Relaxed structures: Pd7Ni3

In Pd7Ni3, every Pd atom was replaced by Li, Co, Ag or Au. Each began in the structure of Pd7Ni3, and the atoms and the lattice relaxed within its symmetry.

Pd7Ni3 (C2/m), spin-polarized, relaxed in r2SCAN (VASP) (doubtful):
{"group": "C2/m", "cell": {"a": 13.715, "b": 3.861, "c": 5.359, "beta": 102.42}, "sites": [["Ni", "2a", 0, 0, 0], ["Ni", "4i", 0.1989, 0, 0.6079], ["Pd", "2c", 0, 0, 0.5], ["Pd", "4i", 0.0952, 0.5, 0.8191], ["Pd", "4i", 0.1083, 0.5, 0.3253], ["Pd", "4i", 0.2035, 0, 0.1182]]}

Pd7Ni3 (C2/m), spin-polarized, relaxed in PBEsol (VASP):
{"group": "C2/m", "cell": {"a": 13.601, "b": 3.789, "c": 5.329, "beta": 101.91}, "sites": [["Ni", "2a", 0, 0, 0], ["Ni", "4i", 0.2002, 0, 0.6025], ["Pd", "2c", 0, 0, 0.5], ["Pd", "4i", 0.0978, 0.5, 0.8096], ["Pd", "4i", 0.1052, 0.5, 0.3132], ["Pd", "4i", 0.202, 0, 0.1121]]}

Pd7Ni3 (C2/m), spin-polarized, relaxed in N12 (VASP):
{"group": "C2/m", "cell": {"a": 13.644, "b": 3.825, "c": 5.349, "beta": 102.26}, "sites": [["Ni", "2a", 0, 0, 0], ["Ni", "4i", 0.1989, 0, 0.6071], ["Pd", "2c", 0, 0, 0.5], ["Pd", "4i", 0.0961, 0.5, 0.8153], ["Pd", "4i", 0.1074, 0.5, 0.3206], ["Pd", "4i", 0.2028, 0, 0.1159]]}

Li7Ni3 (C2/m), unstable to distortion according to a learned potential, relaxed in PBEsol (VASP):
{"group": "C2/m", "cell": {"a": 11.901, "b": 4.325, "c": 5.081, "beta": 106.07}, "sites": [["Li", "2c", 0, 0, 0.5], ["Li", "4i", 0.1021, 0.5, 0.1878], ["Li", "4i", 0.1121, 0.5, 0.6727], ["Li", "4i", 0.1933, 0, 0.8983], ["Ni", "2a", 0, 0, 0], ["Ni", "4i", 0.1961, 0, 0.4017]]}

Li7Ni3 (C2/m), unstable to distortion according to a learned potential, relaxed in N12 (VASP):
{"group": "C2/m", "cell": {"a": 11.974, "b": 4.341, "c": 5.116, "beta": 104.94}, "sites": [["Li", "2c", 0, 0, 0.5], ["Li", "4i", 0.1022, 0.5, 0.1913], ["Li", "4i", 0.1112, 0.5, 0.6784], ["Li", "4i", 0.1944, 0, 0.8983], ["Ni", "2a", 0, 0, 0], ["Ni", "4i", 0.1969, 0, 0.4028]]}

Co7Ni3 (C2/m), spin-polarized, relaxed in N12 (VASP):
{"group": "C2/m", "cell": {"a": 12.502, "b": 3.461, "c": 4.91, "beta": 100.96}, "sites": [["Co", "2c", 0, 0, 0.5], ["Co", "4i", 0.0992, 0.5, 0.3], ["Co", "4i", 0.101, 0.5, 0.8004], ["Co", "4i", 0.1991, 0, 0.0982], ["Ni", "2a", 0, 0, 0], ["Ni", "4i", 0.1998, 0, 0.6]]}

Ag7Ni3 (C2/m), relaxed in N12 (VASP):
{"group": "C2/m", "cell": {"a": 14.13, "b": 3.941, "c": 5.543, "beta": 102.47}, "sites": [["Ag", "2c", 0, 0, 0.5], ["Ag", "4i", 0.0977, 0.5, 0.8079], ["Ag", "4i", 0.1054, 0.5, 0.312], ["Ag", "4i", 0.2019, 0, 0.1105], ["Ni", "2a", 0, 0, 0], ["Ni", "4i", 0.2035, 0, 0.5945]]}

Au7Ni3 (C2/m), relaxed in PBEsol (VASP):
{"group": "C2/m", "cell": {"a": 14.109, "b": 3.946, "c": 5.545, "beta": 102.87}, "sites": [["Au", "2c", 0, 0, 0.5], ["Au", "4i", 0.0968, 0.5, 0.814], ["Au", "4i", 0.1075, 0.5, 0.3196], ["Au", "4i", 0.2027, 0, 0.1176], ["Ni", "2a", 0, 0, 0], ["Ni", "4i", 0.2012, 0, 0.6038]]}

Au7Ni3 (C2/m), relaxed in N12 (VASP):
{"group": "C2/m", "cell": {"a": 14.113, "b": 4.031, "c": 5.537, "beta": 103.93}, "sites": [["Au", "2c", 0, 0, 0.5], ["Au", "4i", 0.0953, 0.5, 0.8218], ["Au", "4i", 0.11, 0.5, 0.3298], ["Au", "4i", 0.2032, 0, 0.1227], ["Ni", "2a", 0, 0, 0], ["Ni", "4i", 0.1991, 0, 0.6119]]}

Li7Ni3 (C2/m), held on the lattice of Pd7Ni3, relaxed in r2SCAN (VASP):
{"group": "C2/m", "cell": {"a": 13.759, "b": 3.858, "c": 5.353, "beta": 102.41}, "sites": [["Li", "2c", 0, 0, 0.5], ["Li", "4i", 0.0989, 0.5, 0.2742], ["Li", "4i", 0.1098, 0.5, 0.775], ["Li", "4i", 0.1942, 0, 0.0904], ["Ni", "2a", 0, 0, 0], ["Ni", "4i", 0.2165, 0, 0.5632]]}

Li7Ni3 (C2/m), held on the lattice of Pd7Ni3, relaxed in PBEsol (VASP):
{"group": "C2/m", "cell": {"a": 13.601, "b": 3.789, "c": 5.329, "beta": 101.91}, "sites": [["Li", "2c", 0, 0, 0.5], ["Li", "4i", 0.1017, 0.5, 0.2842], ["Li", "4i", 0.1062, 0.5, 0.7857], ["Li", "4i", 0.1968, 0, 0.0972], ["Ni", "2a", 0, 0, 0], ["Ni", "4i", 0.2129, 0, 0.5682]]}

Li7Ni3 (C2/m), held on the lattice of Pd7Ni3, relaxed in N12 (VASP):
{"group": "C2/m", "cell": {"a": 13.643, "b": 3.826, "c": 5.349, "beta": 102.25}, "sites": [["Li", "2c", 0, 0, 0.5], ["Li", "4i", 0.1028, 0.5, 0.2852], ["Li", "4i", 0.106, 0.5, 0.7855], ["Li", "4i", 0.1979, 0, 0.0997], ["Ni", "2a", 0, 0, 0], ["Ni", "4i", 0.2095, 0, 0.5697]]}
